Relaxed structures: Ta4NbN5

In Ta4NbN5, every Nb atom was replaced by V, Zr or W. Each began in the structure of Ta4NbN5, and the atoms and the lattice relaxed within its symmetry.

Ta4NbN5 (P-6m2), relaxed in rSCAN (VASP):
{"group": "P-6m2", "cell": {"a": 2.943, "c": 14.441}, "sites": [["N", "1f", "2/3", "1/3", 0.5], ["N", "2i", "2/3", "1/3", 0.1021], ["N", "2i", "2/3", "1/3", 0.3004], ["Nb", "1a", 0, 0, 0], ["Ta", "2g", 0, 0, 0.2004], ["Ta", "2g", 0, 0, 0.4001]]}

Ta4ZrN5 (P-6m2), relaxed in PBEsol (Quantum ESPRESSO):
{"group": "P-6m2", "cell": {"a": 2.951, "c": 14.403}, "sites": [["N", "1f", "2/3", "1/3", 0.5], ["N", "2i", "2/3", "1/3", 0.1071], ["N", "2i", "2/3", "1/3", 0.302], ["Ta", "2g", 0, 0, 0.2019], ["Ta", "2g", 0, 0, 0.4006], ["Zr", "1a", 0, 0, 0]]}

Ta4WN5 (P-6m2), relaxed in rSCAN (VASP):
{"group": "P-6m2", "cell": {"a": 2.928, "c": 14.342}, "sites": [["N", "1f", "2/3", "1/3", 0.5], ["N", "2i", "2/3", "1/3", 0.0968], ["N", "2i", "2/3", "1/3", 0.2982], ["Ta", "2g", 0, 0, 0.198], ["Ta", "2g", 0, 0, 0.3993], ["W", "1a", 0, 0, 0]]}

Ta4ZrN5 (P-6m2), held on the lattice of Ta4NbN5, relaxed in r2SCAN (VASP):
{"group": "P-6m2", "cell": {"a": 2.943, "c": 14.434}, "sites": [["N", "1f", "2/3", "1/3", 0.5], ["N", "2i", "2/3", "1/3", 0.1071], ["N", "2i", "2/3", "1/3", 0.3021], ["Ta", "2g", 0, 0, 0.2019], ["Ta", "2g", 0, 0, 0.4006], ["Zr", "1a", 0, 0, 0]]}

Ta4ZrN5 (P-6m2), held on the lattice of Ta4NbN5, relaxed in PBEsol (Quantum ESPRESSO):
{"group": "P-6m2", "cell": {"a": 2.925, "c": 14.342}, "sites": [["N", "1f", "2/3", "1/3", 0.5], ["N", "2i", "2/3", "1/3", 0.1069], ["N", "2i", "2/3", "1/3", 0.3019], ["Ta", "2g", 0, 0, 0.2018], ["Ta", "2g", 0, 0, 0.4006], ["Zr", "1a", 0, 0, 0]]}
